Relaxed structures: ZrTi2Mo

In ZrTi2Mo, every Ti atom was replaced by Nb, Hf or Ta. Each began in the structure of ZrTi2Mo, and the atoms and the lattice relaxed within its symmetry.

ZrTi2Mo (P4/mmm), relaxed in LDA (GPAW):
{"group": "P4/mmm", "cell": {"a": 3.157, "c": 6.743}, "sites": [["Mo", "1b", 0, 0, 0.5], ["Ti", "2h", 0.5, 0.5, 0.2875], ["Zr", "1a", 0, 0, 0]]}

ZrTi2Mo (P4/mmm), relaxed in vdW-DF3-opt1 (Quantum ESPRESSO):
{"group": "P4/mmm", "cell": {"a": 3.193, "c": 6.849}, "sites": [["Mo", "1b", 0, 0, 0.5], ["Ti", "2h", 0.5, 0.5, 0.2891], ["Zr", "1a", 0, 0, 0]]}

ZrTi2Mo (P4/mmm), relaxed in LAK (VASP):
{"group": "P4/mmm", "cell": {"a": 3.29, "c": 7.036}, "sites": [["Mo", "1b", 0, 0, 0.5], ["Ti", "2h", 0.5, 0.5, 0.2945], ["Zr", "1a", 0, 0, 0]]}

ZrNb2Mo (P4/mmm), relaxed in LDA (GPAW):
{"group": "P4/mmm", "cell": {"a": 3.199, "c": 6.802}, "sites": [["Mo", "1b", 0, 0, 0.5], ["Nb", "2h", 0.5, 0.5, 0.2748], ["Zr", "1a", 0, 0, 0]]}

ZrNb2Mo (P4/mmm), relaxed in vdW-DF3-opt1 (Quantum ESPRESSO):
{"group": "P4/mmm", "cell": {"a": 3.232, "c": 6.908}, "sites": [["Mo", "1b", 0, 0, 0.5], ["Nb", "2h", 0.5, 0.5, 0.2761], ["Zr", "1a", 0, 0, 0]]}

ZrNb2Mo (P4/mmm), relaxed in LAK (VASP):
{"group": "P4/mmm", "cell": {"a": 3.306, "c": 7.154}, "sites": [["Mo", "1b", 0, 0, 0.5], ["Nb", "2h", 0.5, 0.5, 0.2816], ["Zr", "1a", 0, 0, 0]]}

ZrNb2Mo (P4/mmm), relaxed in HSE06 (our DFT code):
{"group": "P4/mmm", "cell": {"a": 3.237, "c": 7.034}, "sites": [["Mo", "1b", 0, 0, 0.5], ["Nb", "2h", 0.5, 0.5, 0.2826], ["Zr", "1a", 0, 0, 0]]}

ZrHf2Mo (P4/mmm), relaxed in PBEsol (our DFT code):
{"group": "P4/mmm", "cell": {"a": 3.317, "c": 7.211}, "sites": [["Hf", "2h", 0.5, 0.5, 0.284], ["Mo", "1b", 0, 0, 0.5], ["Zr", "1a", 0, 0, 0]]}

ZrHf2Mo (P4/mmm), relaxed in LDA (GPAW):
{"group": "P4/mmm", "cell": {"a": 3.284, "c": 7.12}, "sites": [["Hf", "2h", 0.5, 0.5, 0.2827], ["Mo", "1b", 0, 0, 0.5], ["Zr", "1a", 0, 0, 0]]}

ZrHf2Mo (P4/mmm), relaxed in vdW-DF3-opt1 (Quantum ESPRESSO):
{"group": "P4/mmm", "cell": {"a": 3.317, "c": 7.214}, "sites": [["Hf", "2h", 0.5, 0.5, 0.2839], ["Mo", "1b", 0, 0, 0.5], ["Zr", "1a", 0, 0, 0]]}

ZrHf2Mo (P4/mmm), relaxed in LAK (VASP):
{"group": "P4/mmm", "cell": {"a": 3.411, "c": 7.463}, "sites": [["Hf", "2h", 0.5, 0.5, 0.2898], ["Mo", "1b", 0, 0, 0.5], ["Zr", "1a", 0, 0, 0]]}

ZrHf2Mo (P4/mmm), relaxed in HSE06 (our DFT code):
{"group": "P4/mmm", "cell": {"a": 3.353, "c": 7.385}, "sites": [["Hf", "2h", 0.5, 0.5, 0.2905], ["Mo", "1b", 0, 0, 0.5], ["Zr", "1a", 0, 0, 0]]}

ZrTa2Mo (P4/mmm), relaxed in PBEsol (our DFT code):
{"group": "P4/mmm", "cell": {"a": 3.221, "c": 6.949}, "sites": [["Mo", "1b", 0, 0, 0.5], ["Ta", "2h", 0.5, 0.5, 0.2792], ["Zr", "1a", 0, 0, 0]]}

ZrTa2Mo (P4/mmm), relaxed in LDA (GPAW):
{"group": "P4/mmm", "cell": {"a": 3.194, "c": 6.867}, "sites": [["Mo", "1b", 0, 0, 0.5], ["Ta", "2h", 0.5, 0.5, 0.2778], ["Zr", "1a", 0, 0, 0]]}

ZrTa2Mo (P4/mmm), relaxed in vdW-DF3-opt1 (Quantum ESPRESSO):
{"group": "P4/mmm", "cell": {"a": 3.225, "c": 6.955}, "sites": [["Mo", "1b", 0, 0, 0.5], ["Ta", "2h", 0.5, 0.5, 0.2787], ["Zr", "1a", 0, 0, 0]]}

ZrTa2Mo (P4/mmm), relaxed in LAK (VASP):
{"group": "P4/mmm", "cell": {"a": 3.303, "c": 7.186}, "sites": [["Mo", "1b", 0, 0, 0.5], ["Ta", "2h", 0.5, 0.5, 0.2851], ["Zr", "1a", 0, 0, 0]]}

ZrTa2Mo (P4/mmm), relaxed in HSE06 (our DFT code):
{"group": "P4/mmm", "cell": {"a": 3.234, "c": 7.105}, "sites": [["Mo", "1b", 0, 0, 0.5], ["Ta", "2h", 0.5, 0.5, 0.2854], ["Zr", "1a", 0, 0, 0]]}

ZrHf2Mo (P4/mmm), held on the lattice of ZrTi2Mo, relaxed in r2SCAN (our DFT code):
{"group": "P4/mmm", "cell": {"a": 3.228, "c": 6.94}, "sites": [["Hf", "2h", 0.5, 0.5, 0.2789], ["Mo", "1b", 0, 0, 0.5], ["Zr", "1a", 0, 0, 0]]}

ZrHf2Mo (P4/mmm), held on the lattice of ZrTi2Mo, relaxed in PBEsol (our DFT code):
{"group": "P4/mmm", "cell": {"a": 3.189, "c": 6.848}, "sites": [["Hf", "2h", 0.5, 0.5, 0.276], ["Mo", "1b", 0, 0, 0.5], ["Zr", "1a", 0, 0, 0]]}

ZrHf2Mo (P4/mmm), held on the lattice of ZrTi2Mo, relaxed in LDA (GPAW):
{"group": "P4/mmm", "cell": {"a": 3.157, "c": 6.743}, "sites": [["Hf", "2h", 0.5, 0.5, 0.2744], ["Mo", "1b", 0, 0, 0.5], ["Zr", "1a", 0, 0, 0]]}

ZrHf2Mo (P4/mmm), held on the lattice of ZrTi2Mo, relaxed in vdW-DF3-opt1 (Quantum ESPRESSO):
{"group": "P4/mmm", "cell": {"a": 3.193, "c": 6.849}, "sites": [["Hf", "2h", 0.5, 0.5, 0.2759], ["Mo", "1b", 0, 0, 0.5], ["Zr", "1a", 0, 0, 0]]}

ZrHf2Mo (P4/mmm), held on the lattice of ZrTi2Mo, relaxed in LAK (VASP):
{"group": "P4/mmm", "cell": {"a": 3.289, "c": 7.034}, "sites": [["Hf", "2h", 0.5, 0.5, 0.2816], ["Mo", "1b", 0, 0, 0.5], ["Zr", "1a", 0, 0, 0]]}

ZrHf2Mo (P4/mmm), held on the lattice of ZrTi2Mo, relaxed in HSE06 (our DFT code):
{"group": "P4/mmm", "cell": {"a": 3.224, "c": 6.939}, "sites": [["Hf", "2h", 0.5, 0.5, 0.2812], ["Mo", "1b", 0, 0, 0.5], ["Zr", "1a", 0, 0, 0]]}
